Relaxed structures: Cd3Se2Te

In Cd3Se2Te, one Se atom in 8 (site 2 of 3) was replaced by P, S or As. All runs used one cell of 24 atoms, in which the atoms and the lattice relaxed.

Cd3Se2Te (Fdd2), relaxed in r2SCANh:
{"group": "Fdd2", "cell": {"a": 8.856, "b": 26.573, "c": 12.517}, "sites": [["Cd", "16b", 0.0004, 0.2555, 0.5004], ["Cd", "16b", 0.0105, 0.0822, 0.9908], ["Cd", "16b", 0.0111, 0.4197, 0.9942], ["Se", "8a", 0, 0, 0.3692], ["Se", "8a", 0, 0, 0.8693], ["Se", "16b", 0.0008, 0.3348, 0.3706], ["Te", "16b", 0.0005, 0.1689, 0.3706]]}

P substituting for Se (site 2 of 3) in Cd3Se2Te (Fdd2), 1 in 8, relaxed in r2SCAN:
24
Lattice="-4.4243 -0.0012 -6.1975 4.4243 0.0012 -6.1975 -4.4281 -13.34 0" pbc="T T T"
Se 0 0 -10.748
Cd -2.308 -8.887 -9.175
Cd -2.12 -4.453 -9.175
Te -6.614 -11.198 -7.688
Se -2.229 -11.098 -7.696
Se -2.214 -6.67 -7.694
Se -2.199 -2.242 -7.696
Te 2.186 -2.142 -7.688
Cd -0.005 -6.829 -6.197
Cd -4.423 -6.511 -6.197
Cd -0.098 -11.18 -6.101
Cd -4.33 -2.16 -6.101
Cd -4.301 -11.318 -6.02
Cd -0.127 -2.022 -6.02
Se 0 -8.951 -4.603
Te -4.435 -8.848 -4.621
Te 0.007 -4.492 -4.621
Se -4.429 -4.389 -4.603
P 0 0 -4.57
Cd -6.534 -13.192 -3.182
Cd 2.106 -0.148 -3.182
Cd -2.121 -8.837 -3.015
Cd -2.307 -4.503 -3.015
Se -2.214 -6.67 -1.488

P substituting for Se (site 2 of 3) in Cd3Se2Te (Fdd2), 1 in 8, relaxed in PBEsol:
24
Lattice="-4.3838 -0.0012 -6.1376 4.3838 0.0012 -6.1376 -4.3875 -13.2162 0" pbc="T T T"
Se 0 0 -10.64
Cd -2.285 -8.806 -9.087
Cd -2.103 -4.41 -9.087
Te -6.551 -11.092 -7.613
Se -2.211 -10.998 -7.621
Se -2.194 -6.608 -7.619
Se -2.177 -2.218 -7.621
Te 2.163 -2.124 -7.613
Cd -0.005 -6.762 -6.136
Cd -4.383 -6.454 -6.136
Cd -4.265 -11.213 -5.964
Cd -0.094 -11.077 -6.044
Cd -4.293 -2.139 -6.044
Cd -0.123 -2.003 -5.964
Se 0.001 -8.869 -4.559
Te -4.396 -8.771 -4.579
Te 0.008 -4.445 -4.579
Se -4.389 -4.347 -4.559
P 0 0 -4.522
Cd -6.473 -13.075 -3.148
Cd 2.086 -0.142 -3.148
Cd -2.105 -8.755 -2.988
Cd -2.283 -4.461 -2.988
Se -2.194 -6.608 -1.474

S substituting for Se (site 2 of 3) in Cd3Se2Te (Fdd2), 1 in 8, relaxed in r2SCAN:
24
Lattice="-4.4226 -0.0003 -6.2429 4.4226 0.0003 -6.2429 -4.4235 -13.2683 0" pbc="T T T"
Se 0 0 -10.845
Cd -2.304 -8.828 -9.238
Cd -2.119 -4.441 -9.238
Se -2.209 -11.048 -7.752
Se -2.214 -2.221 -7.752
Te -6.634 -11.142 -7.749
Se -2.212 -6.634 -7.73
Te 2.21 -2.126 -7.749
Cd 0.002 -6.753 -6.234
Cd -4.426 -6.515 -6.234
Cd -4.323 -11.225 -6.148
Cd -0.094 -11.087 -6.129
Cd -4.33 -2.181 -6.129
Cd -0.101 -2.043 -6.148
Se 0.007 -8.877 -4.626
Te -4.427 -8.837 -4.631
Se -4.431 -4.391 -4.626
Te 0.003 -4.431 -4.631
S 0 0 -4.614
Cd -6.565 -13.129 -3.183
Cd 2.141 -0.139 -3.183
Cd -2.114 -8.775 -3.039
Cd -2.31 -4.493 -3.039
Se -2.212 -6.634 -1.483

S substituting for Se (site 2 of 3) in Cd3Se2Te (Fdd2), 1 in 8, relaxed in PBEsol:
24
Lattice="-4.3829 -0.0003 -6.185 4.3829 0.0003 -6.185 -4.3838 -13.1466 0" pbc="T T T"
Se 0 0 -10.743
Cd -2.282 -8.748 -9.153
Cd -2.102 -4.399 -9.153
Te -6.573 -11.037 -7.677
Se -2.19 -10.949 -7.68
Se -2.192 -6.573 -7.658
Se -2.194 -2.198 -7.68
Te 2.19 -2.11 -7.677
Cd 0.001 -6.688 -6.175
Cd -4.385 -6.459 -6.175
Cd -4.285 -11.125 -6.09
Cd -0.092 -10.986 -6.074
Cd -4.292 -2.161 -6.074
Cd -0.099 -2.022 -6.09
Te -4.387 -8.76 -4.589
Se 0.008 -8.795 -4.584
Se -4.391 -4.351 -4.584
Te 0.003 -4.387 -4.589
S 0 0 -4.57
Cd -6.504 -13.013 -3.153
Cd 2.121 -0.134 -3.153
Cd -2.096 -8.694 -3.012
Cd -2.288 -4.452 -3.012
Se -2.192 -6.573 -1.468

S substituting for Se (site 2 of 3) in Cd3Se2Te (Fdd2), 1 in 8, relaxed in r2SCANh:
24
Lattice="-4.4136 -0.0003 -6.2325 4.4136 0.0003 -6.2325 -4.4144 -13.2469 0" pbc="T T T"
Se 0 0 -10.828
Cd -2.299 -8.814 -9.222
Cd -2.115 -4.433 -9.222
Te -6.62 -11.124 -7.737
Se -2.204 -11.03 -7.739
Se -2.207 -6.623 -7.717
Se -2.21 -2.217 -7.739
Te 2.206 -2.123 -7.737
Cd 0.002 -6.742 -6.223
Cd -4.417 -6.505 -6.223
Cd -4.314 -11.206 -6.137
Cd -0.093 -11.069 -6.118
Cd -4.321 -2.178 -6.118
Cd -0.1 -2.041 -6.137
Se 0.007 -8.862 -4.619
Te -4.418 -8.823 -4.624
Se -4.421 -4.385 -4.619
Te 0.003 -4.424 -4.624
S 0 0 -4.607
Cd -6.552 -13.108 -3.177
Cd 2.137 -0.139 -3.177
Cd -2.11 -8.761 -3.033
Cd -2.305 -4.486 -3.033
Se -2.207 -6.623 -1.482

As substituting for Se (site 2 of 3) in Cd3Se2Te (Fdd2), 1 in 8, relaxed in r2SCAN:
24
Lattice="-4.4394 -0.002 -6.2056 4.4394 0.002 -6.2056 -4.4456 -13.3939 0" pbc="T T T"
Se 0 0 -10.788
Cd -2.321 -8.909 -9.195
Cd -2.125 -4.485 -9.195
Te -6.641 -11.235 -7.699
Se -2.236 -11.12 -7.708
Se -2.223 -6.697 -7.703
Se -2.21 -2.274 -7.708
Te 2.196 -2.159 -7.699
Cd -0.006 -6.878 -6.214
Cd -4.439 -6.516 -6.214
Cd -0.1 -11.216 -6.115
Cd -4.345 -2.178 -6.115
Cd -4.318 -11.277 -6.04
Cd -0.127 -2.117 -6.04
Se -0.003 -8.995 -4.609
Te -4.45 -8.839 -4.616
Te 0.005 -4.555 -4.616
Se -4.443 -4.399 -4.609
As 0 0 -4.581
Cd -6.626 -13.238 -3.146
Cd 2.18 -0.156 -3.146
Cd -2.127 -8.865 -3.019
Cd -2.319 -4.529 -3.019
Se -2.223 -6.697 -1.488

As substituting for Se (site 2 of 3) in Cd3Se2Te (Fdd2), 1 in 8, relaxed in PBEsol:
24
Lattice="-4.3983 -0.0016 -6.1564 4.3983 0.0016 -6.1564 -4.4031 -13.2503 0" pbc="T T T"
Se 0 0 -10.696
Cd -2.296 -8.815 -9.124
Cd -2.107 -4.435 -9.124
Te -6.579 -11.111 -7.637
Se -2.215 -11.002 -7.645
Se -2.202 -6.625 -7.641
Se -2.188 -2.248 -7.645
Te 2.176 -2.139 -7.637
Cd -0.006 -6.8 -6.164
Cd -4.398 -6.451 -6.164
Cd -0.097 -11.097 -6.067
Cd -4.307 -2.154 -6.067
Cd -4.282 -11.156 -6.001
Cd -0.121 -2.094 -6.001
Se -0.002 -8.898 -4.571
Te -4.409 -8.75 -4.58
Te 0.006 -4.501 -4.58
Se -4.401 -4.352 -4.571
As 0 0 -4.54
Cd -6.562 -13.1 -3.117
Cd 2.158 -0.151 -3.117
Cd -2.11 -8.771 -2.998
Cd -2.293 -4.48 -2.998
Se -2.202 -6.625 -1.476
